Computed properties of SrOsRuO6 (P312)

This crystal was modelled from SrRu2O6 (P-31m) by replacing 50% of the Ru by Os in an ordered pattern.

Our DFT code relaxed the cell in r2SCAN, with our DFT code's soft PAW datasets, plane waves to 500 eV, Gaussian smearing of 0.02 eV. That geometry also served for RPA@r2SCAN (VASP). A copy was also relaxed with PBEsol (VASP) and the machine-learned potential MACE-MPA-0.

Computing times, on virtual CPUs of a shared AMD EPYC server
Method | k-points | One run
r2SCAN (our DFT code) | 5×5×5 | 35 s on 1 CPU
r2SCAN (VASP) | 5×5×5 | not given
PBEsol (VASP) | 5×5×5 | not given
revTPSS (VASP) | 5×5×5 | not given
HISS (our DFT code) | 3×3×3 | 56 s on 1 CPU
RPA@r2SCAN (VASP) | n/a | not given
MACE-MPA-0 | n/a | under 1 s on 1 CPU
PBEsol+DMFT (w2dynamics) | 8×8×8 | not given
One run is the wall time to compute the 9-atom cell from scratch, at fixed geometry with those k-points, plus any analysis of its bands, orbitals and charges, which differs between methods. Semilocal runs correct the energies, forces and stresses of HISS (our DFT code) for a coarse k-mesh, and a single run's time leaves them out. The RPA's time for a cell covers about twenty starts of its program, on the primitive cell and several k-meshes, which count as one run. DMFT's k-points and times are for primitive cells, which can have fewer atoms, and one run covers its bands and all the iterations of its loop.

The RPA's numerical error is about 5 meV per atom in a crystal with a clear gap and 15 in one without, or at times three times that, so it doesn't resolve smaller differences.

Property | r2SCAN | PBEsol | RPA@r2SCAN | MACE-MPA-0
Formation energy (eV/atom) | −1.624 | −1.557 | −1.500 | −1.655
Volume per atom (Å³) | 13.76 | 13.69 | n/a | 14.59
Bulk modulus (GPa) | n/a | 100 | n/a | 78
Shear modulus (GPa) | n/a | 38 | n/a | 32
Debye temperature from elasticity (K) | n/a | 338 | n/a | 313

It has no band gap in r2SCAN. Dynamical mean-field theory (PBEsol+DMFT in w2dynamics; U = 4.8 eV and J = 0.62 eV on Ru d; a static U of 8 eV on O p) describes the paramagnet at 600 K. Such results depend on U and J, and some true Mott insulators stay metals. The paramagnet is a semimetal, or has a gap too narrow to survive at this temperature. It has no large unscreened d moment.

At 0 K, r2SCAN finds no imaginary vibration at the zone centre. In RPA@r2SCAN (VASP), at the r2SCAN geometry, this crystal's energy of mixing from SrRu2O6 and SrOs2O6 in the P-31m structure is −39.0 meV/atom.

data_SrOsRuO6
_symmetry_space_group_name_H-M 'P312'
_symmetry_Int_Tables_number 149
_cell_length_a 5.28
_cell_length_b 5.28
_cell_length_c 5.131
_cell_angle_alpha 90
_cell_angle_beta 90
_cell_angle_gamma 120
loop_
_atom_site_label
_atom_site_fract_x
_atom_site_fract_y
_atom_site_fract_z
O1 0.0084 0.3856 0.3007
Sr1 0 0 0
Os1 0.3333 0.6667 0.5
Ru1 0.6667 0.3333 0.5

Sr has 6 O at 2.54 Å; Ru has 6 O at 1.97 Å; Os has 6 O at 1.91 Å.